Relaxed structures: K2NaLiPbO4

In K2NaLiPbO4, every Na atom was replaced by Cu or Ag. Each began in the structure of K2NaLiPbO4, and the atoms and the lattice relaxed within its symmetry.

K2NaLiPbO4 (Cm), relaxed in r2SCAN (VASP):
{"group": "Cm", "cell": {"a": 13.052, "b": 3.455, "c": 6.504, "beta": 112.26}, "sites": [["K", "2a", 0.1414, 0, 0.545], ["K", "2a", 0.3759, 0.5, 0.4508], ["Li", "2a", 0.1607, 0.5, 0.0531], ["Na", "2a", 0.3051, 0, 0.9938], ["O", "2a", 0.0287, 0.5, 0.7909], ["O", "2a", 0.1834, 0, 0.1628], ["O", "2a", 0.3213, 0.5, 0.8033], ["O", "2a", 0.4874, 0, 0.2122], ["Pb", "2a", 0.4961, 0.5, 0.9879]]}

K2NaLiPbO4 (Cm), relaxed in PBEsol (VASP):
{"group": "Cm", "cell": {"a": 13.078, "b": 3.449, "c": 6.546, "beta": 112.89}, "sites": [["K", "2a", 0.1236, 0, 0.5461], ["K", "2a", 0.3571, 0.5, 0.4605], ["Li", "2a", 0.3401, 0, 0.9405], ["Na", "2a", 0.1968, 0.5, 0.0085], ["O", "2a", 0.0116, 0.5, 0.7888], ["O", "2a", 0.1796, 0, 0.2016], ["O", "2a", 0.3154, 0.5, 0.8326], ["O", "2a", 0.4715, 0, 0.208], ["Pb", "2a", 0.0045, 0, 0.0134]]}

K2LiCuPbO4 (Cm), relaxed in PBEsol (VASP):
{"group": "Cm", "cell": {"a": 12.728, "b": 3.421, "c": 6.373, "beta": 110.66}, "sites": [["Cu", "2a", 0.1906, 0.5, 0.9825], ["K", "2a", 0.1345, 0, 0.5521], ["K", "2a", 0.3644, 0.5, 0.4511], ["Li", "2a", 0.3229, 0, 0.9986], ["O", "2a", 0.0229, 0.5, 0.7891], ["O", "2a", 0.1874, 0, 0.1546], ["O", "2a", 0.3054, 0.5, 0.8411], ["O", "2a", 0.4742, 0, 0.2237], ["Pb", "2a", 0.4978, 0.5, 0.0071]]}

K2LiAgPbO4 (Cm), relaxed in PBEsol (VASP):
{"group": "Cm", "cell": {"a": 13.481, "b": 3.387, "c": 6.722, "beta": 115.3}, "sites": [["Ag", "2a", 0.2012, 0.5, 0.9856], ["K", "2a", 0.1269, 0, 0.5444], ["K", "2a", 0.3555, 0.5, 0.4651], ["Li", "2a", 0.3364, 0, 0.9583], ["O", "2a", 0.0071, 0.5, 0.7939], ["O", "2a", 0.1786, 0, 0.2014], ["O", "2a", 0.3136, 0.5, 0.8262], ["O", "2a", 0.4769, 0, 0.2099], ["Pb", "2a", 0.0036, 0, 0.0152]]}

K2LiAgPbO4 (Cm), held on the lattice of K2NaLiPbO4, relaxed in r2SCAN (VASP):
{"group": "Cm", "cell": {"a": 13.059, "b": 3.455, "c": 6.498, "beta": 112.24}, "sites": [["Ag", "2a", 0.2057, 0.5, 0.9978], ["K", "2a", 0.1217, 0, 0.5554], ["K", "2a", 0.3618, 0.5, 0.4581], ["Li", "2a", 0.336, 0, 0.9382], ["O", "2a", 0.0113, 0.5, 0.7947], ["O", "2a", 0.1758, 0, 0.209], ["O", "2a", 0.3179, 0.5, 0.8205], ["O", "2a", 0.467, 0, 0.2085], ["Pb", "2a", 0.0028, 0, 0.0178]]}

K2LiAgPbO4 (Cm), held on the lattice of K2NaLiPbO4, relaxed in PBEsol (VASP):
{"group": "Cm", "cell": {"a": 13.077, "b": 3.449, "c": 6.542, "beta": 112.83}, "sites": [["Ag", "2a", 0.2971, 0, 0.0075], ["K", "2a", 0.1397, 0, 0.5406], ["K", "2a", 0.3757, 0.5, 0.4484], ["Li", "2a", 0.1649, 0.5, 0.0535], ["O", "2a", 0.0297, 0.5, 0.789], ["O", "2a", 0.184, 0, 0.1778], ["O", "2a", 0.322, 0.5, 0.7948], ["O", "2a", 0.4897, 0, 0.2058], ["Pb", "2a", 0.4972, 0.5, 0.9827]]}
